Computed properties of WZr7N8 (P-3m1)

WZr7N8 was modelled from WMo7N8 (P3m1; itself made from MoN by substitution) by replacing Mo by Zr.

Method
VASP relaxed the cell in PBEsol, with PBE PAW potentials (N, Zr_sv, W_sv), a 520 eV cutoff, Gaussian smearing of 0.1 eV. A copy was also relaxed with the machine-learned potential PET-OMat-S.

Computing times, on virtual CPUs of a shared server
Method | k-points | One run
PBEsol (VASP) | 6×6×5 | 2.8 min on 4 CPUs
MS2 (VASP) | 6×6×5 | 3 min on 16 CPUs
PET-OMat-S | n/a | under 1 s on 1 CPU
One run is the wall time to compute the 16-atom cell from scratch, at fixed geometry with those k-points, plus any analysis of its bands, orbitals and charges, which differs between methods.

The density of states is a broadened average over interpolated bands, and can be 20% or more from the value at the Fermi level itself.

Structure
The crystal is trigonal (P-3m1). Its primitive cell in extended XYZ format, in Å:
16
Lattice="6.1972 0 0 -3.0986 5.3669 0 0 0 5.7338" pbc="T T T"
N 4.687 0.872 4.214
N 1.588 4.495 1.415
N 0 1.744 1.415
N 3.099 3.623 4.214
N 1.51 0.872 4.214
N -1.588 4.495 1.415
N 3.099 1.789 1.388
N 0 3.578 4.241
Zr 1.549 2.683 2.815
Zr -1.549 2.683 5.682
Zr 3.099 0 5.682
Zr 3.099 0 2.815
Zr -1.549 2.683 2.815
Zr 1.549 2.683 5.682
Zr 0 0 5.682
W 0 0 2.815

Stability
At 0 K, PET-OMat-S finds no imaginary vibration at the zone centre.

Properties
Formation energy (eV/atom): PBEsol gives −1.416, PET-OMat-S gives −1.287
Volume per atom (Å³): PBEsol gives 11.92, PET-OMat-S gives 12.30
Bulk modulus (GPa): PET-OMat-S gives 236
Density of states within 0.4 eV of E_F (states/eV per atom): PBEsol gives 0.45

It has no band gap in PBEsol, and the states at the Fermi level are mainly Zr d and W d.